Relaxed structures: Co3Pt4Ni

One point defect at a time was put into Co3Pt4Ni: Co vacancy (next to 4 Ni and 8 Pt); Ni-on-Co antisite (next to 4 Ni and 8 Pt). The perfect cell has 32 atoms. Its lattice was held, and the atoms relaxed.

Co3Pt4Ni (I4/mmm), spin-polarized, relaxed in r2SCAN+rVV10:
{"group": "I4/mmm", "cell": {"a": 3.794, "c": 14.62}, "sites": [["Co", "2a", 0, 0, 0], ["Co", "4e", 0, 0, 0.2512], ["Ni", "2b", 0, 0, 0.5], ["Pt", "8g", 0, 0.5, 0.1248]]}

A neutral Co vacancy (next to 4 Ni and 8 Pt) in Co3Pt4Ni (I4/mmm), 32-atom cell, spin-polarized, relaxed in r2SCAN:
{"group": "C2/m", "cell": {"a": 10.769, "b": 10.769, "c": 7.822, "beta": 110.13}, "sites": [["Co", "2b", 0, 0.5, 0], ["Co", "4e", 0.25, 0.25, 0], ["Co", "4i", 0.1231, 0, 0.4973], ["Co", "4i", 0.1268, 0.5, 0.4999], ["Co", "8j", 0.1264, 0.2488, 0.5039], ["Ni", "4g", 0, 0.2492, 0], ["Ni", "4i", 0.25, 0.5, 0.9976], ["Pt", "8j", 0.062, 0.3744, 0.7496], ["Pt", "8j", 0.0626, 0.1235, 0.7556], ["Pt", "8j", 0.1852, 0.1242, 0.246], ["Pt", "8j", 0.1873, 0.3751, 0.2474]]}

A neutral Co vacancy (next to 4 Ni and 8 Pt) in Co3Pt4Ni (I4/mmm), 32-atom cell, spin-polarized, relaxed in PBEsol:
{"group": "C2/m", "cell": {"a": 10.672, "b": 10.672, "c": 7.738, "beta": 110.17}, "sites": [["Co", "2b", 0, 0.5, 0], ["Co", "4e", 0.25, 0.25, 0], ["Co", "4i", 0.1243, 0, 0.5001], ["Co", "4i", 0.1269, 0.5, 0.5034], ["Co", "8j", 0.125, 0.2491, 0.4999], ["Ni", "4g", 0, 0.2517, 0], ["Ni", "4i", 0.2479, 0.5, 0.9993], ["Pt", "8j", 0.0622, 0.3749, 0.749], ["Pt", "8j", 0.0625, 0.1243, 0.7524], ["Pt", "8j", 0.1861, 0.1245, 0.2473], ["Pt", "8j", 0.1878, 0.375, 0.2511]]}

A neutral Co vacancy (next to 4 Ni and 8 Pt) in Co3Pt4Ni (I4/mmm), 32-atom cell, spin-polarized, relaxed in r2SCAN+rVV10:
{"group": "C2/m", "cell": {"a": 10.732, "b": 10.732, "c": 7.787, "beta": 110.15}, "sites": [["Co", "2b", 0, 0.5, 0], ["Co", "4e", 0.25, 0.25, 0], ["Co", "4i", 0.1231, 0, 0.4975], ["Co", "4i", 0.1267, 0.5, 0.5001], ["Co", "8j", 0.1262, 0.2488, 0.5037], ["Ni", "4g", 0, 0.2494, 0], ["Ni", "4i", 0.2499, 0.5, 0.9978], ["Pt", "8j", 0.062, 0.3745, 0.7497], ["Pt", "8j", 0.0627, 0.1235, 0.7558], ["Pt", "8j", 0.1851, 0.1242, 0.2459], ["Pt", "8j", 0.1874, 0.3751, 0.2478]]}

A neutral Ni-on-Co antisite (next to 4 Ni and 8 Pt) in Co3Pt4Ni (I4/mmm), 32-atom cell, spin-polarized, relaxed in r2SCAN:
{"group": "C2/m", "cell": {"a": 10.769, "b": 10.769, "c": 7.822, "beta": 110.13}, "sites": [["Co", "2b", 0, 0.5, 0], ["Co", "4e", 0.25, 0.25, 0], ["Co", "4i", 0.1253, 0, 0.5026], ["Co", "4i", 0.1262, 0.5, 0.5029], ["Co", "8j", 0.1248, 0.2496, 0.499], ["Ni", "2a", 0, 0, 0], ["Ni", "4g", 0, 0.2513, 0], ["Ni", "4i", 0.2487, 0.5, 0.9998], ["Pt", "8j", 0.0622, 0.3751, 0.7495], ["Pt", "8j", 0.0625, 0.1247, 0.7513], ["Pt", "8j", 0.1868, 0.1247, 0.2489], ["Pt", "8j", 0.1873, 0.3751, 0.25]]}

A neutral Ni-on-Co antisite (next to 4 Ni and 8 Pt) in Co3Pt4Ni (I4/mmm), 32-atom cell, spin-polarized, relaxed in PBEsol:
{"group": "C2/m", "cell": {"a": 10.672, "b": 10.672, "c": 7.738, "beta": 110.17}, "sites": [["Co", "2b", 0, 0.5, 0], ["Co", "4e", 0.25, 0.25, 0], ["Co", "4i", 0.1253, 0, 0.5024], ["Co", "4i", 0.126, 0.5, 0.5031], ["Co", "8j", 0.1246, 0.2498, 0.4986], ["Ni", "2a", 0, 0, 0], ["Ni", "4g", 0, 0.2512, 0], ["Ni", "4i", 0.2487, 0.5, 0.9995], ["Pt", "8j", 0.0621, 0.375, 0.7491], ["Pt", "8j", 0.0625, 0.1251, 0.7495], ["Pt", "8j", 0.1876, 0.3751, 0.2508], ["Pt", "8j", 0.1877, 0.1252, 0.2506]]}

A neutral Ni-on-Co antisite (next to 4 Ni and 8 Pt) in Co3Pt4Ni (I4/mmm), 32-atom cell, spin-polarized, relaxed in r2SCAN+rVV10:
{"group": "C2/m", "cell": {"a": 10.732, "b": 10.732, "c": 7.787, "beta": 110.15}, "sites": [["Co", "2b", 0, 0.5, 0], ["Co", "4e", 0.25, 0.25, 0], ["Co", "4i", 0.1253, 0, 0.5025], ["Co", "4i", 0.1262, 0.5, 0.5029], ["Co", "8j", 0.1248, 0.2497, 0.499], ["Ni", "2a", 0, 0, 0], ["Ni", "4g", 0, 0.2512, 0], ["Ni", "4i", 0.2487, 0.5, 0.9998], ["Pt", "8j", 0.0622, 0.3751, 0.7496], ["Pt", "8j", 0.0626, 0.1247, 0.7513], ["Pt", "8j", 0.1869, 0.1248, 0.249], ["Pt", "8j", 0.1873, 0.3752, 0.2499]]}
